Relaxed structures: Mn2PAs

Films of Mn2PAs were cut with (010) or (100) faces. Each has the bulk's composition, and bare surfaces. Indices refer to the conventional cell of the ordered crystal (Pmn21). The in-plane lattice was held at the bulk's, and all atoms relaxed.

The (010) surface of Mn2PAs (Pmn21), 10.6 Å film, spin-polarized, relaxed in PBEsol:
16
Lattice="5.8699 0 0 0 3.221 0 0 0 22.957" pbc="T T F"
As 1.551 0 6.389
Mn 5.256 0 7.555
Mn 2.914 1.61 7.586
P 0.704 1.61 8.483
P 3.624 0 9.135
Mn 5.865 0 10.041
Mn 2.265 1.61 10.096
As 4.494 1.61 11.167
As 1.559 0 11.79
Mn 5.2 0 12.861
Mn 2.93 1.61 12.916
P 0.69 1.61 13.822
P 3.639 0 14.474
Mn 5.849 0 15.371
Mn 2.321 1.61 15.402
As 4.486 1.61 16.568

The (100) surface of Mn2PAs (Pmn21), 9.7 Å film, spin-polarized, relaxed in PBEsol:
24
Lattice="5.2901 0 0 0 5.8699 0 0 0 21.0536" pbc="T T F"
As 2.97 4.514 6.343
P 0.319 0.748 6.506
Mn 1.23 2.928 6.644
Mn 3.982 2.283 6.68
As 2.321 1.511 8.14
P 4.966 3.68 8.142
Mn 1.312 5.188 8.083
Mn 4.083 5.861 8.105
P 0.315 0.689 9.721
Mn 4.015 2.266 9.737
Mn 1.227 2.926 9.743
As 2.957 4.483 9.709
As 2.333 1.548 11.345
P 4.975 3.624 11.333
Mn 1.275 5.201 11.316
Mn 4.063 5.861 11.311
P 0.324 0.745 12.912
Mn 1.207 2.926 12.949
As 2.969 4.445 12.914
Mn 3.978 2.253 12.971
Mn 1.308 5.218 14.373
Mn 4.06 5.863 14.41
P 4.971 3.683 14.548
As 2.32 1.579 14.71
